Relaxed structures: Cs2PtC2

Films of Cs2PtC2 with (11-20) faces were cut to different thicknesses. Each has the bulk's composition, and bare surfaces. The in-plane lattice was held at the bulk's, and all atoms relaxed.

The (11-20) surface of Cs2PtC2 (P-3m1), 5.6 Å film, relaxed in PBEsol (VASP):
10
Lattice="5.1982 0 0 0 9.6969 0 0 0 15.7992" pbc="T T F"
Cs 3.658 2.431 6.074
Cs 1.54 7.266 6.074
Pt 0 0 7.889
C 1.961 0 7.888
C 3.237 0 7.888
Pt 0 4.848 7.911
C 1.961 4.849 7.911
C 3.237 4.848 7.911
Cs 1.54 2.417 9.725
Cs 3.658 7.28 9.725

The (11-20) surface of Cs2PtC2 (P-3m1), 8.4 Å film, relaxed in PBEsol (VASP):
15
Lattice="5.1982 0 0 0 9.6969 0 0 0 18.5985" pbc="T T F"
Cs 3.691 1.882 6.492
Cs 1.507 7.815 6.492
Pt 0 4.848 6.616
C 1.962 4.816 6.6
C 3.236 4.881 6.6
Pt 0 0 9.299
C 3.239 0.01 9.299
Cs 1.373 3.248 9.299
Cs 3.825 6.448 9.299
C 1.96 9.687 9.299
Pt 0 4.848 11.983
C 1.962 4.816 11.998
C 3.236 4.881 11.998
Cs 3.691 1.882 12.107
Cs 1.507 7.815 12.107

The (11-20) surface of Cs2PtC2 (P-3m1), 11.2 Å film, relaxed in PBEsol (VASP):
20
Lattice="5.1982 0 0 0 9.6969 0 0 0 21.3977" pbc="T T F"
Cs 3.615 1.922 6.367
Cs 1.583 7.775 6.367
Pt 0 4.848 6.886
C 1.962 4.818 6.877
C 3.236 4.879 6.877
Pt 0 0 8.932
C 1.96 0.003 8.945
C 3.238 9.694 8.945
Cs 1.355 3.231 9.521
Cs 3.843 6.466 9.521
Cs 3.843 1.618 11.877
Cs 1.355 8.079 11.877
Pt 0 4.848 12.466
C 3.238 4.846 12.453
C 1.96 4.851 12.453
Pt 0 0 14.511
C 3.236 0.03 14.521
C 1.962 9.667 14.521
Cs 1.583 2.926 15.031
Cs 3.615 6.77 15.031
